Relaxed structures: Rb5ClI4

In Rb5ClI4, every Rb atom was replaced by K or Cs. Each began in the structure of Rb5ClI4, and the atoms and the lattice relaxed within its symmetry.

Rb5ClI4 (Immm), relaxed in rev-vdW-DF2 (CP2K):
{"group": "Immm", "cell": {"a": 5.065, "b": 7.235, "c": 25.548}, "sites": [["Cl", "2d", 0, 0.5, 0], ["I", "4j", 0, 0.5, 0.1933], ["I", "4j", 0, 0.5, 0.3998], ["Rb", "2a", 0, 0, 0], ["Rb", "4i", 0, 0, 0.2035], ["Rb", "4i", 0, 0, 0.4125]]}

K5ClI4 (Immm), relaxed in PBEsol (our DFT code):
{"group": "Immm", "cell": {"a": 4.81, "b": 6.899, "c": 24.369}, "sites": [["Cl", "2d", 0, 0.5, 0], ["I", "4j", 0, 0.5, 0.1935], ["I", "4j", 0, 0.5, 0.4003], ["K", "2a", 0, 0, 0], ["K", "4i", 0, 0, 0.2033], ["K", "4i", 0, 0, 0.4129]]}

K5ClI4 (Immm), relaxed in rev-vdW-DF2 (CP2K):
{"group": "Immm", "cell": {"a": 4.842, "b": 6.93, "c": 24.487}, "sites": [["Cl", "2d", 0, 0.5, 0], ["I", "4j", 0, 0.5, 0.1936], ["I", "4j", 0, 0.5, 0.4002], ["K", "2a", 0, 0, 0], ["K", "4i", 0, 0, 0.2033], ["K", "4i", 0, 0, 0.4129]]}

Cs5ClI4 (Immm), relaxed in PBEsol (our DFT code):
{"group": "Immm", "cell": {"a": 5.256, "b": 7.53, "c": 26.601}, "sites": [["Cl", "2d", 0, 0.5, 0], ["Cs", "2a", 0, 0, 0], ["Cs", "4i", 0, 0, 0.2034], ["Cs", "4i", 0, 0, 0.4122], ["I", "4j", 0, 0.5, 0.1932], ["I", "4j", 0, 0.5, 0.3997]]}

Cs5ClI4 (Immm), relaxed in rev-vdW-DF2 (CP2K):
{"group": "Immm", "cell": {"a": 5.329, "b": 7.616, "c": 26.942}, "sites": [["Cl", "2d", 0, 0.5, 0], ["Cs", "2a", 0, 0, 0], ["Cs", "4i", 0, 0, 0.2037], ["Cs", "4i", 0, 0, 0.4125], ["I", "4j", 0, 0.5, 0.1928], ["I", "4j", 0, 0.5, 0.3994]]}

Cs5ClI4 (Immm), held on the lattice of Rb5ClI4, relaxed in r2SCAN (our DFT code):
{"group": "Immm", "cell": {"a": 5.093, "b": 7.286, "c": 25.703}, "sites": [["Cl", "2d", 0, 0.5, 0], ["Cs", "2a", 0, 0, 0], ["Cs", "4i", 0, 0, 0.2069], ["Cs", "4i", 0, 0, 0.415], ["I", "4j", 0, 0.5, 0.189], ["I", "4j", 0, 0.5, 0.3969]]}

Cs5ClI4 (Immm), held on the lattice of Rb5ClI4, relaxed in PBEsol (our DFT code):
{"group": "Immm", "cell": {"a": 5.013, "b": 7.186, "c": 25.389}, "sites": [["Cl", "2d", 0, 0.5, 0], ["Cs", "2a", 0, 0, 0], ["Cs", "4i", 0, 0, 0.2067], ["Cs", "4i", 0, 0, 0.4145], ["I", "4j", 0, 0.5, 0.1893], ["I", "4j", 0, 0.5, 0.3969]]}

Cs5ClI4 (Immm), held on the lattice of Rb5ClI4, relaxed in rev-vdW-DF2 (CP2K):
{"group": "Immm", "cell": {"a": 5.065, "b": 7.235, "c": 25.548}, "sites": [["Cl", "2d", 0, 0.5, 0], ["Cs", "2a", 0, 0, 0], ["Cs", "4i", 0, 0, 0.2074], ["Cs", "4i", 0, 0, 0.415], ["I", "4j", 0, 0.5, 0.1888], ["I", "4j", 0, 0.5, 0.3964]]}
